Relaxed structures from a DFT study of interstitial Cr in MgAl2O4 (Fd-3m)

They can include metastable forms and reference structures, such as a clean host or a free molecule. Learned potentials proposed many of the starting structures, and made any amorphous part.

A periodic cell (Al24CrMg12O48, charge +1, atomic moments summing to 4.1 μB), relaxed in r2SCAN:
85
Lattice="-8.0847 -4.0424 4.0424 -4.0424 4.0424 8.0847 -4.0424 8.0847 -4.0424" pbc="T T T"
Al -6.051 8.053 -2.056
Al -2.033 4.039 -1.999
Al -4.061 6.052 -1.991
O -5.981 6.172 -1.881
O -5.926 8.006 -0.151
O -10.037 3.93 -0.076
O -4.187 6.167 -0.084
Al -2.008 2.02 -0.008
Al -8.129 4.041 0.039
Al -6.095 6.049 0.021
O -3.914 1.916 0.108
O -6.219 4.153 0.124
O -8.037 5.959 0.132
Mg -6.223 9.97 0.315
Cr -7.864 8.355 0.588
Mg -7.092 1.008 1.018
Mg -11.139 5.044 1.03
O -3.935 0.112 1.893
O -10.241 1.898 1.949
O -8.016 4.15 1.939
O -6.231 5.951 1.926
O -2.12 1.919 1.997
Al -4.077 2.05 1.969
Al -6.095 4.051 2.019
O -8.197 -0.126 2.124
O -5.966 2.142 2.115
O -12.239 3.916 2.141
O -4.181 3.957 2.099
Al -8.144 6.014 2.129
Al -10.131 8.098 2.099
O -10.085 6.164 2.194
O -8.303 7.869 2.375
Mg -5.117 -1.068 2.93
Mg -9.14 3.043 3.048
Mg -5.119 7.099 3.025
O -8.189 -1.907 3.94
O -4.134 2.199 3.858
O -5.971 3.944 3.924
O -9.979 -0.118 3.957
Al -8.065 0.022 3.999
Al -6.082 2.045 4.026
Al -4.089 4.085 4.012
O -8.267 6.114 4.039
O -10.103 7.951 4.017
O -6.162 0.115 4.109
O -7.973 1.942 4.124
Al -12.13 4.004 4.058
Al -10.156 6.066 4.093
O -10.27 4.166 4.175
O -12.186 5.966 4.178
Al -8.132 8.053 4.152
O -6.209 8.176 4.207
O -8.014 9.972 4.209
Mg -11.128 1.014 5.039
Mg -7.074 5.038 5.084
Mg -11.163 9.109 5.108
O -7.919 0.193 5.875
O -6.166 1.932 5.938
O -3.947 4.157 5.931
Al -8.075 2.064 6.036
O -12.043 4.155 5.973
O -10.278 5.953 5.986
O -7.999 8.182 6.02
Al -10.138 4.041 6.085
Al -14.174 8.094 6.128
O -9.996 2.117 6.168
O -8.218 3.937 6.183
Al -12.142 6.068 6.156
O -14.046 6.198 6.225
O -5.953 6.169 6.182
O -12.272 7.987 6.221
Mg -8.951 -0.877 6.897
Mg -5.018 3.003 7.068
Mg -9.135 7.064 7.104
O -8.211 2.116 7.968
O -10.005 3.928 7.985
O -12.271 6.174 8.026
Al -10.117 2.014 8.056
Al -8.089 4.038 8.077
Al -14.197 6.037 8.109
O -10.21 -0.026 8.172
O -12.019 1.907 8.155
O -6.16 4.157 8.193
O -10.243 1.869 9.94
Al -12.152 2.013 10.088

A periodic cell (Al24CrMg12O48, charge +3, atomic moments summing to 2.7 μB), relaxed in r2SCAN:
85
Lattice="-8.0847 -4.0424 4.0424 -4.0424 4.0424 8.0847 -4.0424 8.0847 -4.0424" pbc="T T T"
Al -2.026 4.047 -2.021
Al -4.07 6.057 -1.987
O -5.969 6.184 -1.884
O -9.985 4.121 -0.064
O -4.186 6.21 -0.066
O -6.118 8.013 -0.075
Al -2.053 2.015 -0.026
Al -8.062 4.029 0.021
Al -6.054 6.055 -0.008
O -3.961 1.892 0.099
O -6.191 4.21 0.131
O -8.006 6.129 0.122
Mg -7.058 1.005 1.035
Mg -11.263 4.982 1.173
Mg -6.313 8.539 1.819
O -10.234 1.927 1.919
O -2.118 1.916 1.858
O -7.976 4.217 1.917
O -6.191 6.078 1.924
Al -2.035 0.006 1.978
O -3.931 0.151 2.015
Al -4.058 2.079 1.959
Al -6.059 4.07 2.036
O -8.201 8.022 1.999
O -8.222 -0.114 2.107
O -5.973 2.18 2.117
O -4.155 3.946 2.139
Al -8.099 6.062 2.074
O -10.013 6.212 2.062
O -12.318 3.911 2.225
Mg -9.095 3.053 3.033
Mg -4.944 6.963 3.153
Mg -5.847 -1.794 3.638
O -8.049 -1.892 3.91
O -10.014 -0.131 3.925
O -4.181 2.044 3.895
O -5.945 3.958 3.931
O -8.227 6.233 3.922
O -10.004 8.014 3.92
Al -8.157 0.028 4.017
Cr -4.063 0.106 3.962
Al -6.116 2.087 4.016
O -6.209 8.223 4.021
O -6.054 0.109 4.128
O -7.98 1.896 4.117
Al -4.011 3.999 4.058
Al -12.103 4.064 4.065
Al -10.135 6.094 4.063
Al -8.13 8.132 4.103
O -10.235 4.175 4.164
O -12.024 5.973 4.152
O -7.986 10.035 4.184
Mg -7.094 5.072 5.049
Mg -11.116 1.014 5.053
Mg -11.157 9.148 5.07
O -7.984 0.113 5.905
O -6.21 1.923 5.918
Al -8.111 2.044 6.05
O -3.937 4.127 5.951
O -12.197 4.199 5.952
O -10.245 5.957 5.971
O -7.97 8.198 5.967
Al -6.123 0.059 6.101
Al -10.091 4.057 6.074
Al -12.108 6.141 6.096
O -10.021 2.156 6.157
O -8.207 3.947 6.15
O -5.947 6.172 6.165
O -12.224 8.016 6.217
O -14.015 6.272 6.263
Mg -5.068 3.013 7.04
Mg -9.114 -1.018 7.055
Mg -9.121 7.085 7.089
O -8.204 2.146 7.951
O -10.023 3.936 7.957
O -12.251 6.218 8.032
Al -10.09 2.012 8.082
Al -8.119 4.033 8.065
Al -14.156 6.156 8.141
O -10.205 0.083 8.172
O -11.978 1.841 8.214
O -6.192 4.147 8.189
O -10.231 1.878 9.942
Al -10.117 -0.007 10.046
Al -12.145 1.991 10.064

A periodic cell (Al24CrMg12O48, charge +5, atomic moments summing to 0.9 μB), relaxed in r2SCAN:
85
Lattice="-8.0847 -4.0424 4.0424 -4.0424 4.0424 8.0847 -4.0424 8.0847 -4.0424" pbc="T T T"
Al -2.04 4.046 -2.02
Al -4.075 6.061 -1.977
O -5.986 6.195 -1.869
O -9.967 4.122 -0.052
O -4.212 6.238 -0.056
O -6.226 8.05 -0.068
Al -2.055 1.994 -0.045
Al -8.057 3.97 0.026
Al -6.065 6.04 -0.006
O -3.982 1.852 0.082
O -6.19 4.2 0.147
O -7.992 6.219 0.129
Mg -7.041 0.983 1.051
Mg -11.252 4.972 1.185
O -10.248 1.925 1.925
O -2.177 1.891 1.871
Al -4.056 2.12 1.874
O -7.958 4.218 1.915
O -6.185 6.088 1.925
O -8.195 8.056 1.913
Mg -6.285 8.518 1.867
Al -2.028 -0.016 1.966
Al -6.056 4.088 2.044
O -9.996 6.226 2.039
O -8.229 -0.115 2.13
Al -8.096 6.069 2.065
O -3.949 0.123 2.158
O -5.914 2.153 2.17
O -12.341 3.929 2.243
O -4.141 3.931 2.172
Mg -9.102 3.051 3.013
Mg -4.934 6.984 3.163
Mg -5.825 -1.82 3.652
O -8.066 -1.899 3.927
O -10.061 -0.155 3.937
O -5.912 3.935 3.941
O -8.217 6.26 3.902
O -9.993 8.026 3.906
Al -8.234 0.005 4.019
Cr -4.044 0.233 3.961
O -4.095 1.934 3.993
Al -6.202 2.106 4.028
O -6.225 8.225 4.019
O -5.944 0.104 4.112
O -8.003 1.862 4.095
Al -12.046 4.07 4.064
Al -4.003 4.103 4.071
O -10.214 4.181 4.146
O -12.02 5.971 4.139
Al -10.126 6.103 4.056
Al -8.136 8.141 4.15
O -7.996 10.04 4.195
Mg -7.09 5.09 5.024
Mg -11.134 1.033 5.05
Mg -11.159 9.143 5.071
O -7.976 0.097 5.878
O -6.21 1.914 5.885
O -3.938 4.129 5.943
O -12.203 4.199 5.935
Al -8.133 2.017 6.034
O -10.244 5.95 5.956
O -7.982 8.203 5.988
Al -6.121 0.052 6.103
O -8.201 3.927 6.09
Al -10.095 4.055 6.054
Al -12.108 6.137 6.088
O -10.025 2.154 6.156
O -5.948 6.166 6.164
O -12.214 8.009 6.228
O -14.017 6.271 6.262
Mg -9.12 -1.024 7.048
Mg -5.069 3.006 7.035
Mg -9.139 7.079 7.075
O -8.192 2.147 7.933
O -9.996 3.942 7.946
Al -8.111 4.019 7.939
O -12.244 6.186 8.042
Al -10.075 2.026 8.09
Al -14.162 6.153 8.144
O -10.215 0.081 8.17
O -11.966 1.881 8.227
O -6.228 4.128 8.197
O -10.222 1.88 9.948
Al -10.108 -0.01 10.051
Al -12.138 2.003 10.08

A periodic cell (Al24CrMg12O48, charge +5, atomic moments summing to 0.9 μB), relaxed in r2SCAN:
85
Lattice="-8.0847 -4.0424 4.0424 -4.0424 4.0424 8.0847 -4.0424 8.0847 -4.0424" pbc="T T T"
Al -4.071 6.034 -1.996
O -5.957 6.151 -1.99
O -10.09 3.91 -0.158
O -4.152 6.177 -0.17
O -5.924 7.945 -0.247
Al -8.071 4.031 -0.05
Al -6.073 6.034 -0.105
O -4.003 1.916 0.022
Al -2.123 2.042 -0.04
O -6.162 4.159 0.093
O -7.997 5.929 0.099
Mg -7.086 1.027 0.953
Mg -10.951 5.16 1.077
Mg -6.269 8.331 1.542
O -10.266 1.905 1.827
O -4.016 0.115 1.868
O -2.21 1.918 1.872
Al -4.074 1.989 1.872
O -12.238 3.906 1.899
O -7.964 4.095 1.882
O -6.183 6.093 1.868
Al -2.142 0.001 1.988
Al -6.064 4.016 1.974
Al -8.053 5.934 2.003
Al -10.198 8.004 2.034
O -8.201 -0.06 2.147
O -5.94 2.099 2.109
O -4.178 3.878 2.137
O -9.88 6.22 2.128
O -8.166 8.219 2.083
Mg -5.07 -0.993 3.04
Mg -9.131 2.993 3.011
Mg -4.932 6.959 3.141
O -8.217 -2.047 3.909
O -10.005 -0.117 3.909
Al -6.191 2.012 3.902
O -5.968 3.892 3.898
Al -12.12 4.041 3.916
O -8.153 6.178 3.874
O -9.975 7.965 3.89
O -8.01 10.015 3.88
Al -4.057 4.041 3.986
Al -10.088 6.042 4.035
O -6.183 8.201 4.024
Al -8.14 0.009 4.06
O -10.256 4.138 4.101
O -12.009 5.944 4.072
Al -8.096 8.035 4.051
O -6.217 0.135 4.197
O -8 1.92 4.204
O -4.192 2.112 4.163
Mg -11.182 0.969 5.007
Mg -11.133 9.104 4.971
Mg -7.078 5.008 5.069
O -12.204 4.178 5.885
O -10.235 5.914 5.907
O -7.984 8.22 5.879
O -7.996 0.132 5.974
O -5.969 1.944 6.01
Cr -4.284 2.022 5.969
O -3.995 3.86 5.984
Al -10.165 4.017 6.029
Al -12.083 6.085 5.987
Al -6.081 8.09 6.036
Al -8.299 2.016 6.064
O -8.262 3.884 6.124
O -14.228 6.155 6.123
O -5.946 6.193 6.137
O -12.255 7.951 6.124
O -10.143 2.111 6.164
Mg -9.135 7.086 6.996
Mg -9.181 -1.044 7.071
O -8.262 2.109 7.929
Mg -4.467 3.845 7.907
O -10.085 3.897 7.93
O -12.262 6.178 7.891
Al -8.145 4.022 8.023
Al -10.137 2.004 8.098
Al -14.1 6.053 8.066
O -10.269 0.092 8.207
O -6.281 4.18 8.166
O -12.039 1.815 8.305
O -10.281 1.87 10.034
Al -10.053 0.009 10.058
Al -12.136 2.147 10.114

A periodic cell (Al24CrMg12O48, charge +4, atomic moments summing to 1.8 μB), relaxed in r2SCAN:
85
Lattice="-8.0847 -4.0424 4.0424 -4.0424 4.0424 8.0847 -4.0424 8.0847 -4.0424" pbc="T T T"
Al -4.043 6.077 -1.985
Al -6.011 8.062 -2.029
O -5.979 6.204 -1.845
O -10.006 3.922 -0.076
O -4.231 6.246 -0.089
Al -1.949 2.009 -0.041
Al -6.061 6.002 0.036
O -5.964 8.159 -0.04
Al -8.09 4.044 0.06
O -6.175 4.136 0.14
O -3.849 1.918 0.16
O -7.951 6.102 0.164
Mg -7.86 8.311 0.469
Mg -7.053 1.044 1.051
Mg -11.105 5.078 1.098
O -7.953 4.166 1.937
O -6.137 5.941 1.936
O -3.887 0.133 2.014
O -10.199 1.924 2.033
Al -4.033 2.033 2.003
Al -6.038 4.052 2.049
Al -10.069 0.03 2.07
O -2.074 1.934 2.148
Al -8.054 6.043 2.141
O -8.146 -0.09 2.189
O -5.877 2.145 2.188
O -12.235 3.942 2.184
O -4.025 3.928 2.159
O -9.967 6.166 2.222
Al -10.074 8.083 2.157
O -8.18 7.946 2.26
Mg -5.109 -1.118 2.899
Mg -5.064 7.124 3.049
Mg -9.055 3.065 3.093
O -8.124 -1.897 3.949
O -3.902 2.126 3.98
O -5.879 3.918 3.955
O -8.134 6.161 4.022
O -9.966 7.968 4.031
O -9.93 -0.131 4.142
Al -7.962 0.007 4.051
Al -6.064 2.058 4.086
Al -12.078 4.029 4.073
Al -4.041 4.099 4.082
Al -10.002 6.088 4.093
Al -8.037 8.095 4.116
O -5.94 0.142 4.178
O -7.904 1.914 4.165
O -10.218 4.189 4.192
O -12.2 5.961 4.176
Cr -14.021 6.073 4.192
O -6.135 8.232 4.223
O -7.939 10.01 4.224
Mg -11.222 1.123 4.959
Mg -7.004 5.046 5.101
Mg -11.12 9.081 5.091
O -7.839 0.147 5.936
O -6.097 1.941 5.975
O -11.979 4.179 5.982
O -3.909 4.176 5.959
O -10.216 5.984 5.965
O -14.046 6.198 6.013
O -7.929 8.22 6.049
Al -7.978 2.062 6.088
Al -10.071 4.071 6.085
Al -14.15 8.126 6.142
O -9.943 1.993 6.2
O -8.178 3.936 6.188
Al -12.045 6.075 6.189
O -5.912 6.217 6.204
O -12.248 7.98 6.245
Mg -9.63 -0.22 6.299
Mg -4.974 3.031 7.11
Mg -9.059 7.066 7.102
O -8.171 2.159 8.012
O -9.964 3.966 7.986
O -12.275 6.169 8.017
Al -10.081 2.099 8.089
Al -8.04 4.054 8.101
O -10.163 -0.043 8.195
O -11.967 1.919 8.176
O -6.122 4.191 8.244
Al -14.152 6.067 8.233
O -10.219 1.869 9.928
Al -12.112 2.039 10.108

A periodic cell (Al24CrMg12O48, charge +2, atomic moments summing to 3.5 μB), relaxed in r2SCAN:
85
Lattice="-8.0847 -4.0424 4.0424 -4.0424 4.0424 8.0847 -4.0424 8.0847 -4.0424" pbc="T T T"
Al -4.059 6.092 -2.069
O -5.957 6.201 -1.996
O -4.151 6.187 -0.18
O -5.933 7.975 -0.177
O -9.981 3.94 -0.118
Al -6.062 6.068 -0.095
Al -2.1 2.089 0.018
Al -8.069 4.072 -0.01
O -4.014 1.978 0.117
O -6.164 4.21 0.108
O -7.969 5.976 0.089
Mg -7.085 1.038 1.031
Mg -11.123 5.085 0.964
Mg -6.19 8.264 1.665
O -10.238 1.916 1.85
O -4.011 0.16 1.919
O -2.202 1.974 1.92
O -7.972 4.203 1.903
O -6.169 6.131 1.889
Al -2.092 0.07 2.033
Al -4.097 2.056 2.023
O -12.25 3.948 2.048
Al -6.08 4.09 2.012
Al -8.126 6.069 1.979
O -8.231 -0.091 2.117
O -6.009 2.195 2.127
O -4.191 4.004 2.138
O -10.01 6.207 2.094
O -8.176 8.028 2.073
Mg -9.123 3.058 2.99
Mg -5.072 -0.95 3.079
Mg -4.905 6.94 3.193
O -8.253 -1.893 3.937
O -10.043 -0.074 3.903
O -4.251 2.18 3.909
O -5.995 4.004 3.922
Al -12.106 4.054 3.942
O -8.219 6.202 3.886
O -10.014 7.996 3.892
Al -8.146 0.035 4.044
Al -6.174 2.079 4.002
Al -4.063 4.065 4.014
Al -10.124 6.071 4.015
Al -8.124 8.071 4.041
O -6.171 8.199 4.022
O -7.977 10 3.986
O -10.242 4.154 4.14
O -12.011 5.959 4.129
O -6.244 0.161 4.163
O -8.046 1.951 4.157
Mg -11.145 1.039 5.028
Mg -11.149 9.114 5.017
Mg -7.14 5.076 5.057
Cr -3.913 1.905 5.785
O -12.144 4.145 5.936
O -10.227 5.947 5.936
O -7.986 8.223 5.888
Al -6.171 0.007 6.048
O -8.046 0.14 5.962
O -6.234 1.961 5.977
O -3.949 3.991 5.984
Al -12.078 6.109 6.048
Al -6.082 8.092 6.046
Al -8.161 2.053 6.074
Al -10.142 4.042 6.06
Al -14.106 8.12 6.076
O -10.068 2.149 6.199
O -8.25 3.957 6.186
O -13.964 6.155 6.183
O -5.981 6.184 6.161
O -12.217 7.993 6.166
Mg -9.126 7.118 7.044
Mg -9.147 -1.016 7.098
Mg -5.278 3.156 7.248
O -8.235 2.172 7.986
O -10.074 3.934 7.978
O -12.204 6.205 7.971
Al -10.104 2.021 8.132
Al -8.177 4.104 8.104
Al -14.089 6.099 8.095
O -10.225 0.114 8.237
O -6.299 4.267 8.249
O -11.987 1.843 8.322
O -10.24 1.908 10.069
Al -12.142 2.043 10.166

A periodic cell (Al24CrMg12O48, charge +2, atomic moments summing to 3.5 μB), relaxed in r2SCAN:
85
Lattice="-8.0847 -4.0424 4.0424 -4.0424 4.0424 8.0847 -4.0424 8.0847 -4.0424" pbc="T T T"
Al -4.029 6.04 -2.05
Al -6.018 8.081 -2.044
O -6.034 6.151 -1.924
O -9.969 3.914 -0.105
O -4.142 6.144 -0.139
O -5.926 7.961 -0.111
Al -2.064 1.99 -0.004
Al -8.064 3.979 0.019
Al -5.996 6.014 0.017
O -3.98 1.857 0.138
O -6.163 4.128 0.11
O -7.944 5.955 0.054
Mg -11.117 5.05 0.961
Mg -7.076 0.947 1.05
Mg -6.86 9.187 1.106
O -10.224 1.876 1.888
O -2.183 1.864 1.925
O -7.978 4.13 1.895
O -6.173 5.926 1.897
O -8.197 7.944 1.94
O -3.966 0.025 1.97
Al -4.08 2.014 2.011
Al -6.072 4.008 2.028
Al -8.083 6 2.022
O -8.259 -0.14 2.128
O -12.233 3.9 2.102
O -9.988 6.132 2.098
Mg -4.4 -1.921 2.162
O -5.981 2.104 2.157
O -4.171 3.886 2.167
Mg -9.127 3.01 3.004
Mg -5.053 7.046 3.026
O -9.908 7.89 3.831
O -8.263 -1.942 3.941
Cr -4.39 -0.168 3.916
O -10.065 -0.148 3.932
O -5.977 3.883 3.949
O -8.158 6.152 3.885
Al -8.173 -0.029 4.039
O -4.193 1.976 3.96
Al -12.101 4.024 4.027
Al -10.081 6.003 4.004
Al -8.052 8.052 4.015
Al -6.196 2.024 4.061
Al -4.09 4.01 4.069
O -6.186 8.186 4.105
O -7.988 9.961 4.112
O -6.34 0.13 4.188
O -8.072 1.905 4.174
O -10.212 4.126 4.152
O -12.006 5.956 4.152
Mg -10.928 8.943 4.906
Mg -11.14 0.976 5.07
Mg -7.105 5.009 5.057
O -12.02 4.136 5.942
O -10.196 5.95 5.926
O -8.007 8.176 5.919
Al -6.173 -0.046 6.049
O -8.055 0.088 6
O -6.252 1.877 5.994
O -3.98 4.095 5.964
Al -8.146 1.98 6.07
Al -10.124 4.014 6.071
Al -12.073 6.053 6.066
Al -6.095 8.047 6.056
O -10.028 2.091 6.21
O -8.221 3.877 6.197
O -6.008 6.138 6.175
O -13.94 6.227 6.22
O -12.208 8.107 6.166
Mg -9.148 -1.054 7.082
Mg -5.107 3.004 7.076
Mg -9.084 7.046 7.079
O -10.021 3.89 7.978
O -12.186 6.16 7.966
Al -10.206 1.976 8.073
O -8.229 2.083 8.133
Al -8.124 4.025 8.063
Al -14.123 6.053 8.104
O -10.278 0.039 8.21
O -12.076 1.865 8.202
O -6.228 4.114 8.209
O -10.29 1.855 9.984
Al -10.177 -0.027 10.122
Al -12.171 2.001 10.125

A periodic cell (Al24CrMg12O48, charge +1, atomic moments summing to 4.1 μB), relaxed in r2SCAN:
85
Lattice="-8.0847 -4.0424 4.0424 -4.0424 4.0424 8.0847 -4.0424 8.0847 -4.0424" pbc="T T T"
Al -4.082 6.001 -2.042
O -5.947 6.185 -1.935
O -4.168 6.184 -0.127
O -5.953 7.98 -0.139
Al -2.064 2.049 -0.025
O -10.03 3.938 0.014
Al -8.047 4.037 -0.032
Al -6.055 6.05 -0.011
O -3.935 1.904 0.11
O -6.16 4.135 0.099
O -7.947 5.943 0.089
Mg -11.275 5.237 0.871
Mg -7.093 1.046 1.034
Mg -7.079 9.069 1.02
O -3.916 0.106 1.904
O -10.271 1.882 1.86
O -2.112 1.903 1.892
O -7.985 4.161 1.864
O -6.162 5.932 1.904
Al -10.106 0.025 2.026
Al -2.022 0.004 1.995
Al -4.027 2.018 2.016
Al -6.042 4.017 2.018
Al -8.051 6.061 2.005
Al -10.101 8.033 2.016
O -8.204 -0.102 2.1
O -5.924 2.117 2.145
Mg -9.957 3.739 2.123
O -12.135 3.938 2.097
O -4.134 3.93 2.131
O -10.001 6.028 2.126
O -8.203 7.925 2.126
Mg -5.015 -1.038 2.998
Mg -5.059 7.05 3.037
O -8.281 -1.861 3.845
O -10.016 -0.092 3.926
O -4.122 2.115 3.936
Cr -8.51 3.424 3.901
O -5.947 3.909 3.947
O -8.214 6.143 3.93
O -10.015 7.935 3.922
Al -8.089 -0.033 4.017
Al -4.037 4.033 4.043
Al -8.097 8.051 4.038
Al -5.99 1.933 4.061
Al -12.182 4.051 4.071
O -10.327 4.22 4.115
Al -10.15 6.088 4.075
O -6.195 8.163 4.13
O -8.007 9.955 4.127
O -6.117 -0.008 4.178
O -7.812 1.708 4.225
O -12.068 5.968 4.185
Mg -11.105 1.042 5.038
Mg -7.02 5.106 5.087
Mg -11.116 9.073 5.056
O -8.003 8.166 5.94
O -7.955 0.012 5.983
O -6.135 1.846 5.989
O -12.04 4.14 5.968
O -3.947 4.161 5.968
O -10.239 5.939 5.969
Al -8.051 1.927 6.124
Al -10.137 4.035 6.123
Al -12.155 6.059 6.075
O -9.983 2.124 6.202
O -8.175 3.929 6.196
O -14.074 6.188 6.189
O -5.97 6.216 6.16
O -12.272 7.983 6.189
Mg -9.138 -1.017 7.098
Mg -5.061 3.021 7.07
Mg -9.093 7.049 7.075
O -8.193 2.116 7.998
O -10.002 3.929 8.001
Al -14.18 5.996 8.05
O -12.263 6.176 7.963
Al -10.11 2.013 8.105
Al -8.081 4.036 8.097
O -10.226 0.11 8.216
O -12.023 1.901 8.191
O -6.159 4.161 8.185
O -10.234 1.901 10.016
Al -10.136 0.006 10.114
Al -12.153 2.047 10.063

A periodic cell (Al24CrMg12O48, atomic moments summing to 3.2 μB), relaxed in r2SCAN:
85
Lattice="-8.0847 -4.0424 4.0424 -4.0424 4.0424 8.0847 -4.0424 8.0847 -4.0424" pbc="T T T"
Al -4.041 6.084 -2.03
O -5.953 6.2 -1.957
O -4.206 6.149 -0.154
O -5.977 7.974 -0.163
O -10.019 3.966 -0.127
Al -6.08 6.059 -0.063
Al -2.009 2.046 -0.016
Al -8.107 4.058 -0.01
O -3.917 1.905 0.082
O -6.207 4.146 0.056
O -7.98 5.964 0.064
Mg -7.078 1.035 0.941
Mg -11.131 5.07 0.968
Mg -7.032 9.123 0.966
O -6.119 5.932 1.785
O -3.922 0.107 1.872
O -2.125 1.912 1.868
O -10.23 1.964 1.944
Al -6.048 4.054 1.943
O -7.992 4.188 1.895
Al -2.013 0.014 1.987
Al -10.088 0.055 2.024
Al -4.034 2.02 1.97
O -5.94 2.144 2.05
Al -8.015 6.088 1.988
O -9.996 6.294 1.976
O -8.164 -0.074 2.116
O -4.114 3.926 2.07
O -12.224 3.966 2.132
O -8.152 8.012 2.086
Mg -5.046 -0.997 2.995
Mg -9.112 3.086 3.06
Mg -5.223 6.999 3.1
Al -10.507 6.469 3.691
O -5.895 3.91 3.822
O -7.63 6.24 3.805
O -10.018 8.219 3.758
O -8.176 -1.872 3.923
O -9.98 -0.08 3.931
Al -6.06 2.05 3.94
O -4.125 2.128 3.871
Al -8.076 0.034 4.005
Al -4.019 4.033 3.989
Al -8.027 8.092 4.032
O -6.152 0.171 4.069
O -7.973 1.932 4.127
Al -12.176 4 4.058
O -12.16 5.978 4.139
O -6.128 8.29 4.191
O -7.961 10.021 4.161
O -10.344 3.892 4.322
Mg -11.129 1.05 4.997
Cr -8.976 5.529 5.003
Mg -11.127 9.126 5.068
Mg -6.71 4.917 5.156
O -6.144 2.001 5.843
O -7.939 0.127 5.922
Al -5.976 0.143 5.917
O -3.982 4.165 5.929
Al -8.078 2.029 6.042
O -12.216 4.102 5.988
O -7.973 8.232 5.951
Al -12.192 6.029 6.138
O -10.01 2.048 6.233
Al -10.386 3.865 6.201
O -8.136 3.901 6.179
O -14.079 6.197 6.192
O -5.893 6.237 6.197
O -12.239 7.952 6.153
O -10.382 5.741 6.381
Mg -9.189 -0.941 6.99
Mg -5.036 3.003 7.081
Mg -9.095 7.085 7.082
O -8.181 2.115 7.961
O -10.012 3.823 8.034
O -12.313 6.219 8.03
Al -10.086 1.968 8.125
Al -8.082 4.033 8.066
Al -14.164 6.106 8.121
O -10.227 0.094 8.212
O -12.033 1.902 8.189
O -6.151 4.166 8.156
O -10.212 1.883 10.008
Al -10.129 -0.014 10.113
Al -12.099 2.058 10.103

A periodic cell (Al24CrMg12O48, atomic moments summing to 3.3 μB), relaxed in r2SCAN:
85
Lattice="-8.0847 -4.0424 4.0424 -4.0424 4.0424 8.0847 -4.0424 8.0847 -4.0424" pbc="T T T"
Al -4.024 6.052 -2.023
Al -6.036 8.058 -2.027
O -5.93 6.158 -1.91
O -9.946 3.904 -0.089
O -4.14 6.167 -0.114
O -5.926 7.964 -0.116
O -3.918 1.826 0.034
Al -2.018 1.992 0.006
Al -8.069 4.028 -0.008
Al -6.052 6.05 -0.009
O -6.178 4.141 0.109
O -7.952 5.96 0.095
Mg -7.118 0.918 0.995
Mg -11.083 5.011 1.004
Mg -7.049 9.053 1.013
O -8.021 4.161 1.844
O -3.906 0.046 1.875
O -10.203 1.904 1.929
Al -4.112 1.883 1.9
O -2.141 1.876 1.918
O -4.126 3.743 1.914
O -6.17 5.953 1.879
Al -10.1 -0.008 2.044
Al -6.114 4.003 2.024
Al -8.089 6.058 1.997
Al -10.097 8.09 2.02
O -5.992 2.066 2.106
O -12.214 3.924 2.134
O -10.007 6.18 2.115
O -8.192 7.977 2.119
O -8.201 -0.075 2.251
Mg -9.034 3.029 3.042
Mg -5.062 7.151 2.984
Mg -5.004 -0.968 3.083
Al -3.665 3.701 3.693
O -4.155 1.985 3.849
O -6.493 3.801 3.879
O -8.238 6.216 3.89
O -10.002 7.986 3.924
O -8.184 -1.891 4.017
O -10.03 -0.157 3.956
Al -6.15 1.995 4.033
Al -12.093 4.024 4.033
Al -10.111 6.069 4.023
Al -8.091 8.102 4.035
Al -8.124 -0.003 4.11
O -6.193 0.099 4.166
O -8.073 1.829 4.21
O -10.182 4.138 4.157
O -11.985 5.93 4.156
O -6.178 8.208 4.163
O -7.965 9.998 4.156
Cr -5.198 5.1 4.449
Mg -11.114 1.008 5.028
Mg -11.106 9.086 5.065
Mg -7.425 5.128 5.176
O -6.166 1.908 5.943
O -11.992 4.158 5.935
O -10.162 5.939 5.943
O -7.963 0.096 5.991
O -7.975 8.178 5.955
Al -8.102 1.976 6.087
Al -10.117 4.011 6.088
Al -12.099 6.055 6.063
Al -14.11 8.082 6.107
O -10.045 2.093 6.23
O -8.235 3.834 6.204
O -3.815 4.259 6.171
O -14.028 6.163 6.161
O -5.981 6.157 6.193
O -12.202 7.944 6.181
Mg -9.009 -1.088 7.037
Mg -5.022 3.042 7.043
Mg -9.094 7.078 7.107
O -8.179 2.1 7.983
O -9.922 3.97 7.986
O -12.22 6.133 7.96
Al -10.073 2.078 8.136
Al -8.047 3.98 8.067
Al -14.132 6.057 8.096
O -10.087 0.08 8.197
O -6.143 4.124 8.195
O -11.872 2.387 8.385
O -10.08 1.914 10.045
Al -11.929 2.108 10.268
